Relaxed structures: YB2

In YB2, every Y atom was replaced by Mg, Sc or Lu. Each began in the structure of YB2, and the atoms and the lattice relaxed within its symmetry.

MgB2 (P6/mmm), relaxed in WC (SIESTA):
{"group": "P6/mmm", "cell": {"a": 3.088, "c": 3.517}, "sites": [["B", "2d", "1/3", "2/3", 0.5], ["Mg", "1a", 0, 0, 0]]}

LuB2 (P6/mmm), relaxed in WC (SIESTA):
{"group": "P6/mmm", "cell": {"a": 3.221, "c": 3.64}, "sites": [["B", "2d", "1/3", "2/3", 0.5], ["Lu", "1a", 0, 0, 0]]}

MgB2 (P6/mmm), held on the lattice of YB2, relaxed in PBEsol (our DFT code):
{"group": "P6/mmm", "cell": {"a": 3.273, "c": 3.823}, "sites": [["B", "2d", "1/3", "2/3", 0.5], ["Mg", "1a", 0, 0, 0]]}

MgB2 (P6/mmm), held on the lattice of YB2, relaxed in PBE (GPAW):
{"group": "P6/mmm", "cell": {"a": 3.293, "c": 3.851}, "sites": [["B", "2d", "1/3", "2/3", 0.5], ["Mg", "1a", 0, 0, 0]]}

MgB2 (P6/mmm), held on the lattice of YB2, relaxed in r2SCAN (our DFT code):
{"group": "P6/mmm", "cell": {"a": 3.3, "c": 3.863}, "sites": [["B", "2d", "1/3", "2/3", 0.5], ["Mg", "1a", 0, 0, 0]]}

MgB2 (P6/mmm), held on the lattice of YB2, relaxed in WC (SIESTA):
{"group": "P6/mmm", "cell": {"a": 3.287, "c": 3.811}, "sites": [["B", "2d", "1/3", "2/3", 0.5], ["Mg", "1a", 0, 0, 0]]}
